Crystal record: SnTl2GeP4 (Fmm2)

SnTl2GeP4 was derived from SnIn2GeP4 (Fmm2) by replacing In by Tl.

We optimised the atoms and lattice with plane-wave r2SCAN in VASP, keeping the symmetry. For comparison we relaxed it with PBEsol (VASP) and rMS-RPBEl (VASP).

Computing times, on virtual CPUs of a shared Intel Xeon server
Method | k-points | One run
r2SCAN (VASP) | 7×7×7 | not given
r2SCAN (GPAW) | 7×7×7 | 5.9 min on 8 CPUs
PBEsol (VASP) | 7×7×7 | not given
LAK (VASP) | 7×7×7 | not given
rMS-RPBEl (VASP) | 7×7×7 | not given
HSE06 (VASP) | 6×6×6 | not given
One run is the wall time to compute the 8-atom cell from scratch, at fixed geometry with those k-points, plus any analysis of its bands, orbitals and charges, which differs between methods. HSE06 (VASP) takes its exact exchange from every second k-point along each axis.

The formation energy's elemental references include orthorhombic P. rMS-RPBEl is a regularised meta-GGA “made simple”, meant for molecules on metals. The density of states is a broadened average over interpolated bands, and can be 20% or more from the value at the Fermi level itself.

Orthorhombic, Fmm2 (No. 42), with a = 8.017 Å, b = 9.434 Å, c = 10.628 Å
P 8c (0, 0.275, 0.1565), 8d (0.260, 0, 0.3784)
Ge 4a (0, 0, 0.7484)
Tl 8b (1/4, 1/4, 0.4998)
Sn 4a (0, 0, 0.2215)

In r2SCAN it is unstable against its elements.

Formation energy (eV/atom): r2SCAN gives 0.148, PBEsol gives 0.170, rMS-RPBEl gives 0.205
Volume per atom (Å³): r2SCAN gives 25.12, PBEsol gives 24.49, rMS-RPBEl gives 25.64
Density of states at E_F (states/eV per atom): r2SCAN gives 0.18, PBEsol gives 0.20, rMS-RPBEl gives 0.20

It has no band gap in r2SCAN. It has none in HSE06 either. The machine-learned potential SevenNet-l3i5 has no result, as it relaxes the parent to another structure.